Relaxed structures: RuCu2Al6

Films of RuCu2Al6 were cut with (0001), (10-10), (11-20) or (10-11) faces. Each has the bulk's composition, and bare surfaces. Indices refer to the conventional cell of the ordered crystal (P-3m1). On the cubic axes of the simpler crystal in which Cu and Ru aren't told apart, (0001) is of the type {111}, (10-10) is of the type {211}, (11-20) is of the type {110} and (10-11) is of the type {511}. The in-plane lattice was held at the bulk's, and all atoms relaxed.

The (0001) surface of RuCu2Al6 (P-3m1), 10.2 Å film, relaxed in r2SCAN:
9
Lattice="4.04 0 0 -2.02 3.4988 0 0 0 21.5269" pbc="T T F"
Al 2.02 1.166 6.813
Cu 0 2.333 7.368
Al 0 0 8.237
Al 0 2.333 9.906
Ru 0 0 10.763
Al 2.02 1.166 11.621
Al 0 0 13.29
Cu 2.02 1.166 14.158
Al 0 2.333 14.714

The (0001) surface of RuCu2Al6 (P-3m1), 10.2 Å film, relaxed in PBEsol:
9
Lattice="4.0333 0 0 -2.0167 3.493 0 0 0 21.5269" pbc="T T F"
Al 2.017 1.164 6.777
Cu 0 2.329 7.353
Al 0 0 8.244
Al 0 2.329 9.904
Ru 0 0 10.763
Al 2.017 1.164 11.623
Al 0 0 13.283
Cu 2.017 1.164 14.174
Al 0 2.329 14.749

The (10-10) surface of RuCu2Al6 (P-3m1), 10.5 Å film, relaxed in r2SCAN:
27
Lattice="4.04 0 0 0 10.2466 0 0 0 22.3142" pbc="T T F"
Cu 0 3.566 6.568
Al 0 5.988 6.636
Al 0 1.034 6.73
Ru 2.02 0.009 7.534
Al 2.02 2.563 7.69
Al 2.02 7.715 7.708
Al 0 9.368 8.799
Al 0 4.289 8.912
Cu 0 6.8 8.892
Al 2.02 0.818 9.896
Cu 2.02 3.445 9.98
Al 2.02 5.987 10.014
Al 0 2.486 11.119
Ru 0 0 11.157
Al 0 7.76 11.195
Al 2.02 4.259 12.3
Cu 2.02 6.801 12.334
Al 2.02 9.429 12.418
Cu 0 3.446 13.422
Al 0 5.957 13.402
Al 0 0.878 13.515
Al 2.02 2.532 14.607
Al 2.02 7.684 14.625
Ru 2.02 10.238 14.78
Al 0 9.212 15.584
Al 0 4.259 15.679
Cu 0 6.68 15.746

The (10-10) surface of RuCu2Al6 (P-3m1), 10.5 Å film, relaxed in PBEsol:
27
Lattice="4.0333 0 0 0 10.2346 0 0 0 22.3142" pbc="T T F"
Cu 0 3.547 6.576
Al 0 5.964 6.626
Al 0 1.014 6.707
Ru 2.017 0.014 7.556
Al 2.017 2.561 7.693
Al 2.017 7.72 7.69
Al 0 9.359 8.805
Al 0 4.283 8.919
Cu 0 6.794 8.88
Al 2.017 0.819 9.911
Cu 2.017 3.439 9.993
Al 2.017 5.98 10.004
Al 0 2.484 11.131
Ru 0 0 11.157
Al 0 7.751 11.183
Al 2.017 4.254 12.31
Cu 2.017 6.796 12.321
Al 2.017 9.416 12.403
Cu 0 3.441 13.434
Al 0 5.951 13.395
Al 0 0.876 13.509
Al 2.017 2.515 14.625
Al 2.017 7.673 14.621
Ru 2.017 10.221 14.758
Al 0 9.221 15.608
Al 0 4.27 15.689
Cu 0 6.688 15.738

The (11-20) surface of RuCu2Al6 (P-3m1), 8.1 Å film, relaxed in r2SCAN:
36
Lattice="10.2466 0 0 0 6.9976 0 0 0 19.0497" pbc="T T F"
Ru 0 3.499 6.383
Al 2.52 3.472 6.549
Al 7.727 3.525 6.549
Al 4.291 1.131 6.588
Cu 6.772 1.18 6.551
Al 9.262 1.279 6.641
Al 0.984 5.718 6.641
Cu 3.475 5.818 6.551
Al 5.955 5.867 6.588
Ru 0 0 8.438
Al 2.505 0.044 8.541
Cu 3.448 2.344 8.521
Al 5.97 2.347 8.533
Al 0.807 2.402 8.47
Al 9.44 4.595 8.47
Al 4.276 4.651 8.533
Cu 6.798 4.653 8.521
Al 7.741 6.954 8.541
Al 4.276 1.152 10.517
Cu 6.798 1.155 10.529
Al 2.505 3.542 10.509
Al 7.741 3.455 10.509
Cu 3.448 5.843 10.529
Al 5.97 5.846 10.517
Al 9.44 1.096 10.58
Ru 0 3.499 10.612
Al 0.807 5.901 10.58
Al 0.984 2.22 12.409
Al 9.262 4.778 12.409
Al 7.727 0.026 12.501
Cu 3.475 2.319 12.499
Al 5.955 2.368 12.462
Al 4.291 4.63 12.462
Cu 6.772 4.678 12.499
Al 2.52 6.971 12.501
Ru 0 0 12.667

The (11-20) surface of RuCu2Al6 (P-3m1), 8.1 Å film, relaxed in PBEsol:
36
Lattice="10.2346 0 0 0 6.9859 0 0 0 19.0497" pbc="T T F"
Ru 0 3.493 6.407
Cu 6.764 1.18 6.544
Al 2.513 3.462 6.546
Al 7.722 3.524 6.546
Cu 3.471 5.806 6.544
Al 4.285 1.132 6.583
Al 9.254 1.268 6.623
Al 0.981 5.718 6.623
Al 5.95 5.854 6.583
Ru 0 0 8.433
Al 2.503 0.04 8.541
Cu 3.443 2.339 8.524
Al 5.965 2.34 8.533
Al 0.807 2.395 8.483
Al 4.27 4.646 8.533
Cu 6.791 4.647 8.524
Al 9.428 4.591 8.483
Al 7.732 6.946 8.541
Al 4.27 1.153 10.517
Cu 6.791 1.154 10.526
Al 2.503 3.533 10.508
Al 7.732 3.453 10.508
Cu 3.443 5.832 10.526
Al 5.965 5.833 10.517
Al 9.428 1.098 10.566
Ru 0 3.493 10.616
Al 0.807 5.888 10.566
Al 0.981 2.225 12.427
Al 9.254 4.761 12.427
Al 7.722 0.031 12.504
Cu 3.471 2.313 12.506
Al 5.95 2.361 12.467
Al 4.285 4.625 12.467
Cu 6.764 4.673 12.506
Al 2.513 6.955 12.504
Ru 0 0 12.643

The (10-11) surface of RuCu2Al6 (P-3m1), 9.9 Å film, relaxed in r2SCAN:
27
Lattice="4.04 0 0 -2.02 10.8274 0 0 0 22.4028" pbc="T T F"
Al 0 1.847 6.678
Cu 0 7.908 6.964
Al 2.02 3.598 7.225
Al 0 5.51 7.625
Ru 2.02 1.198 7.748
Al 2.02 7.557 8.227
Al 0 9.654 8.699
Cu 2.02 5.2 9.009
Al 0 0.688 9.246
Al 2.02 2.645 9.795
Cu 2.02 9.086 10.131
Al 0 4.639 10.38
Al 2.02 6.704 10.957
Ru 0 2.262 11.201
Al 0 8.647 11.446
Al 2.02 10.713 12.023
Cu 0 6.265 12.272
Al 2.02 1.879 12.608
Al 0 3.836 13.157
Cu 0 10.152 13.394
Al 2.02 5.698 13.704
Al 0 7.795 14.175
Ru 2.02 3.326 14.655
Al 2.02 9.841 14.777
Al 2.02 0.926 15.178
Cu 2.02 7.443 15.439
Al 0 2.676 15.725

The (10-11) surface of RuCu2Al6 (P-3m1), 9.9 Å film, relaxed in PBEsol:
27
Lattice="4.0333 0 0 -2.0167 10.8143 0 0 0 22.4028" pbc="T T F"
Al 0 1.785 6.659
Cu 0 7.891 6.967
Al 2.017 3.588 7.223
Al 0 5.501 7.622
Ru 2.017 1.198 7.768
Al 2.017 7.541 8.232
Al 0 9.645 8.684
Cu 2.017 5.189 9.018
Al 0 0.688 9.255
Al 2.017 2.651 9.802
Cu 2.017 9.075 10.126
Al 0 4.634 10.386
Al 2.017 6.695 10.965
Ru 0 2.259 11.201
Al 0 8.637 11.438
Al 2.017 10.699 12.016
Cu 0 6.258 12.277
Al 2.017 1.868 12.601
Al 0 3.83 13.148
Cu 0 10.144 13.385
Al 2.017 5.687 13.718
Al 0 7.792 14.171
Ru 2.017 3.32 14.635
Al 2.017 9.831 14.78
Al 2.017 0.931 15.179
Cu 2.017 7.442 15.435
Al 0 2.734 15.743
